Lu2Mn3NiSi4 (C222)

This crystal was built from LuMn2Ge2 (I4/mmm) by replacing 25% of the Mn by Ni in an ordered pattern, then replacing Ge by Si.

The geometry is from PBEsol (our DFT code, 420 eV cutoff) under symmetry constraints. Values from the hybrid HSE06 (our DFT code) and the machine-learned potential MACE-MPA-0 follow a separate relaxation.

Computing times, on virtual CPUs of a shared AMD EPYC server
Method | k-points | One run
PBEsol (our DFT code) | 6×5×6 | 97 s on 1 CPU
v2-sregTM (VASP) | 6×5×6 | not given
r2SCAN (our DFT code) | 6×5×6 | 1.9 min on 1 CPU
HSE06 (our DFT code) | 6×5×6 | 2.4 min on 8 CPUs
MACE-MPA-0 | n/a | under 1 s on 1 CPU
PBEsol+DMFT (w2dynamics) | 8×6×8 | not given
One run is the wall time to compute the 10-atom cell from scratch, at fixed geometry with those k-points, plus any analysis of its bands, orbitals and charges, which differs between methods. DMFT's k-points and times are for primitive cells, which can have fewer atoms, and one run covers its bands and all the iterations of its loop.

The formation energy's elemental references include antiferromagnetic fcc Mn. HSE06 tends to make a metal's bands too wide and its moments too large, so a GGA is often nearer to measurement. The density of states is a broadened average over interpolated bands, and can be 20% or more from the value at the Fermi level itself. Bulk Lu2Mn3NiSi4 was computed with parallel spins. At its relaxed geometry under PBEsol, one antiparallel start ends within 15 meV per magnetic atom, so the true order is left open.

The crystal is orthorhombic (C222). Its primitive cell in extended XYZ format, in Å:
10
Lattice="3.8168 3.8168 0 3.8178 -3.8178 0 -1.9084 -1.9084 -4.9623" pbc="T T T"
Ni 1.909 -3.818 -2.481
Mn 1.909 0 -2.481
Mn 3.818 -1.909 -2.481
Mn 0 -1.909 -2.481
Si 1.921 -1.905 -1.199
Si 5.714 -1.914 -1.199
Si 3.822 -3.806 -3.763
Si 3.813 -0.012 -3.763
Lu 0.003 -0.003 0
Lu 3.814 0.002 0

Property | PBEsol | HSE06 | MACE-MPA-0
Formation energy (eV/atom) | −0.690 | n/a | −0.676
Spin moment per atom (μB) | 0.44 | 1.23 | n/a
Volume per atom (Å³) | 14.46 | n/a | 15.15
Bulk modulus (GPa) | n/a | n/a | 118
Density of states at E_F (states/eV per atom) | 0.58 | 0.33 | n/a
Highest phonon at Γ (cm⁻¹) | 461 | n/a | 363

It has no band gap in PBEsol, and the states at the Fermi level are mainly Mn d. It has none in HSE06 either. Dynamical mean-field theory (PBEsol+DMFT in w2dynamics; U = 6 eV and J = 0.76 eV on Mn d; U = 8.5 eV and J = 0.93 eV on Ni d; no 4f states) describes the paramagnet at 600 K. Such results depend on U and J. The paramagnet is a bad metal, in which d electrons of Mn scatter too strongly to form quasiparticles, so it has no mass enhancement. It has unscreened d moments of up to 1.7 μB.

At 0 K, PBEsol finds no imaginary vibration at the zone centre.